Relaxed structures: Ti2Pb

In Ti2Pb, every Ti atom was replaced by Li, Hf or Ta. Each began in the structure of Ti2Pb, and the atoms and the lattice relaxed within its symmetry.

Ti2Pb (Cmcm), relaxed in SG4 (VASP):
{"group": "Cmcm", "cell": {"a": 3.56, "b": 13.813, "c": 4.538}, "sites": [["Pb", "4c", 0, 0.4009, 0.75], ["Ti", "4c", 0, 0.0776, 0.75], ["Ti", "4c", 0, 0.2624, 0.25]]}

Li2Pb (Cmcm), relaxed in PBEsol (our DFT code):
{"group": "Cmcm", "cell": {"a": 3.117, "b": 15.847, "c": 4.836}, "sites": [["Li", "4c", 0, 0.0513, 0.75], ["Li", "4c", 0, 0.2787, 0.25], ["Pb", "4c", 0, 0.3845, 0.75]]}

Li2Pb (Cmcm), relaxed in SG4 (VASP):
{"group": "Cmcm", "cell": {"a": 3.113, "b": 15.854, "c": 4.843}, "sites": [["Li", "4c", 0, 0.0516, 0.75], ["Li", "4c", 0, 0.2787, 0.25], ["Pb", "4c", 0, 0.3851, 0.75]]}

Li2Pb (Cmcm), relaxed in HSE06 (our DFT code):
{"group": "Cmcm", "cell": {"a": 3.207, "b": 15.781, "c": 4.823}, "sites": [["Li", "4c", 0, 0.0516, 0.75], ["Li", "4c", 0, 0.2773, 0.25], ["Pb", "4c", 0, 0.3856, 0.75]]}

Hf2Pb (Cmcm), relaxed in r2SCAN (our DFT code):
{"group": "Cmcm", "cell": {"a": 4.018, "b": 14.361, "c": 4.65}, "sites": [["Hf", "4c", 0, 0.0789, 0.75], ["Hf", "4c", 0, 0.2541, 0.25], ["Pb", "4c", 0, 0.4064, 0.75]]}

Hf2Pb (Cmcm), relaxed in PBEsol (our DFT code):
{"group": "Cmcm", "cell": {"a": 3.941, "b": 14.246, "c": 4.659}, "sites": [["Hf", "4c", 0, 0.0787, 0.75], ["Hf", "4c", 0, 0.255, 0.25], ["Pb", "4c", 0, 0.4066, 0.75]]}

Hf2Pb (Cmcm), relaxed in SG4 (VASP):
{"group": "Cmcm", "cell": {"a": 3.946, "b": 14.237, "c": 4.657}, "sites": [["Hf", "4c", 0, 0.0787, 0.75], ["Hf", "4c", 0, 0.2547, 0.25], ["Pb", "4c", 0, 0.4068, 0.75]]}

Hf2Pb (Cmcm), relaxed in HSE06 (our DFT code):
{"group": "Cmcm", "cell": {"a": 4.035, "b": 14.345, "c": 4.658}, "sites": [["Hf", "4c", 0, 0.0796, 0.75], ["Hf", "4c", 0, 0.2534, 0.25], ["Pb", "4c", 0, 0.4073, 0.75]]}

Ta2Pb (Cmcm), relaxed in PBEsol (our DFT code):
{"group": "Cmcm", "cell": {"a": 3.591, "b": 13.676, "c": 4.71}, "sites": [["Pb", "4c", 0, 0.4052, 0.75], ["Ta", "4c", 0, 0.0751, 0.75], ["Ta", "4c", 0, 0.2633, 0.25]]}

Ta2Pb (Cmcm), relaxed in SG4 (VASP):
{"group": "Cmcm", "cell": {"a": 3.593, "b": 13.679, "c": 4.711}, "sites": [["Pb", "4c", 0, 0.4054, 0.75], ["Ta", "4c", 0, 0.0749, 0.75], ["Ta", "4c", 0, 0.2631, 0.25]]}

Ta2Pb (Cmcm), relaxed in HSE06 (our DFT code):
{"group": "Cmcm", "cell": {"a": 3.617, "b": 13.694, "c": 4.728}, "sites": [["Pb", "4c", 0, 0.4038, 0.75], ["Ta", "4c", 0, 0.0717, 0.75], ["Ta", "4c", 0, 0.263, 0.25]]}

Hf2Pb (Cmcm), held on the lattice of Ti2Pb, relaxed in r2SCAN (our DFT code):
{"group": "Cmcm", "cell": {"a": 3.638, "b": 13.906, "c": 4.519}, "sites": [["Hf", "4c", 0, 0.0759, 0.75], ["Hf", "4c", 0, 0.2573, 0.25], ["Pb", "4c", 0, 0.4049, 0.75]]}

Hf2Pb (Cmcm), held on the lattice of Ti2Pb, relaxed in PBEsol (our DFT code):
{"group": "Cmcm", "cell": {"a": 3.558, "b": 13.798, "c": 4.534}, "sites": [["Hf", "4c", 0, 0.0755, 0.75], ["Hf", "4c", 0, 0.2582, 0.25], ["Pb", "4c", 0, 0.4047, 0.75]]}

Hf2Pb (Cmcm), held on the lattice of Ti2Pb, relaxed in SG4 (VASP):
{"group": "Cmcm", "cell": {"a": 3.561, "b": 13.811, "c": 4.537}, "sites": [["Hf", "4c", 0, 0.0755, 0.75], ["Hf", "4c", 0, 0.2581, 0.25], ["Pb", "4c", 0, 0.4048, 0.75]]}

Hf2Pb (Cmcm), held on the lattice of Ti2Pb, relaxed in HSE06 (our DFT code) (doubtful: it relaxed to a cell whose proportions differ from the given one's by over 8%):
{"group": "Cmcm", "cell": {"a": 3.853, "b": 13.495, "c": 4.36}, "sites": [["Hf", "4c", 0, 0.0785, 0.75], ["Hf", "4c", 0, 0.2527, 0.25], ["Pb", "4c", 0, 0.4076, 0.75]]}
